Li9PN2 (R-3m)

Li9PN2 was built from Li3N (P6/mmm) by replacing 33.3% of the N by P in an ordered pattern.

How was it computed?
PBEsol: plane-wave DFT (VASP), gave the structure
G0W0@PBE: many-body GW (VASP), at the PBEsol geometry
PET-OMAD-S+D3(BJ): machine-learned potential, relaxed for itself

Computing times, on virtual CPUs of a shared Intel Xeon server
Method | k-points | One run
PBEsol (VASP) | 5×5×5 | not given
r2SCAN+D3(BJ) (GPAW) | 5×5×5 | 2.8 min on 2 CPUs
HSE06@PBE (GPAW) | 3×3×3 | 49 s on 2 CPUs
G0W0@PBE (VASP) | 2×2×2 | not given
PET-OMAD-S+D3(BJ) | n/a | under 1 s on 1 CPU
One run is the wall time to compute the 12-atom cell from scratch, at fixed geometry with those k-points, plus any analysis of its bands, orbitals and charges, which differs between methods.

A machine-learned potential finds that this structure, once disturbed, distorts and gains at least 25 meV per atom. The G0W0@PBE gap is rough, as its k-mesh is coarse. The formation energy's elemental references include orthorhombic P.

What does the calculation predict?
Band gap (eV): PBEsol gives 0.95, G0W0@PBE gives 1.63
Formation energy (eV/atom): PBEsol gives −0.419, PET-OMAD-S+D3(BJ) gives −0.469
Volume per atom (Å³): PBEsol gives 13.48, PET-OMAD-S+D3(BJ) gives 12.70
Mean static permittivity: PBEsol gives 13.0
Bulk modulus (GPa): PBEsol gives 42, PET-OMAD-S+D3(BJ) gives 46

In PBEsol the gap is indirect; the valence edge is mainly N p and P p; the conduction edge is mainly Li p.

What is known of its stability?
At 0 K, PBEsol finds it unstable, with imaginary vibration at the zone centre (down to 159i cm⁻¹).

Where are the atoms?
{"space_group": "R-3m (No. 166, hexagonal axes)", "abc_angstrom": [6.728, 6.728, 12.378], "angles": [90, 90, 120], "sites": [["Li", "6c", 0, 0, 0.1885], ["Li", "3b", 0, 0, 0.5], ["Li", "18f", 0, 0.3498, 0], ["P", "3a", 0, 0, 0], ["N", "6c", 0, 0, 0.3402]]}